Relaxed structures: Cr2HF

In Cr2HF at 6 GPa, every Cr atom was replaced by Zr, Sn or Hf. Each began in the structure of Cr2HF, and the atoms and the lattice relaxed at 6 GPa within its symmetry.

Zr2HF (P-4m2), at 6 GPa, relaxed in PBE (GPAW) (doubtful):
{"group": "P-4m2", "cell": {"a": 3.189, "c": 5.438}, "sites": [["F", "1a", 0, 0, 0], ["H", "1d", 0, 0, 0.5], ["Zr", "2g", 0, 0.5, 0.7142]]}

Zr2HF (P-4m2), at 6 GPa, relaxed in PBEsol (SIESTA):
{"group": "P-4m2", "cell": {"a": 3.166, "c": 5.409}, "sites": [["F", "1a", 0, 0, 0], ["H", "1d", 0, 0, 0.5], ["Zr", "2g", 0, 0.5, 0.7145]]}

Sn2HF (P-4m2), at 6 GPa, relaxed in PBE (GPAW):
{"group": "P-4m2", "cell": {"a": 3.159, "c": 6.802}, "sites": [["F", "1a", 0, 0, 0], ["H", "1d", 0, 0, 0.5], ["Sn", "2g", 0, 0.5, 0.7196]]}

Sn2HF (P-4m2), at 6 GPa, relaxed in PBEsol (SIESTA):
{"group": "P-4m2", "cell": {"a": 3.114, "c": 6.807}, "sites": [["F", "1a", 0, 0, 0], ["H", "1d", 0, 0, 0.5], ["Sn", "2g", 0, 0.5, 0.7219]]}

Hf2HF (P-4m2), at 6 GPa, relaxed in PBE (GPAW) (doubtful):
{"group": "P-4m2", "cell": {"a": 3.213, "c": 5.26}, "sites": [["F", "1a", 0, 0, 0], ["H", "1d", 0, 0, 0.5], ["Hf", "2g", 0, 0.5, 0.7117]]}

Hf2HF (P-4m2), at 6 GPa, relaxed in PBEsol (SIESTA):
{"group": "P-4m2", "cell": {"a": 3.171, "c": 5.21}, "sites": [["F", "1a", 0, 0, 0], ["H", "1d", 0, 0, 0.5], ["Hf", "2g", 0, 0.5, 0.7126]]}
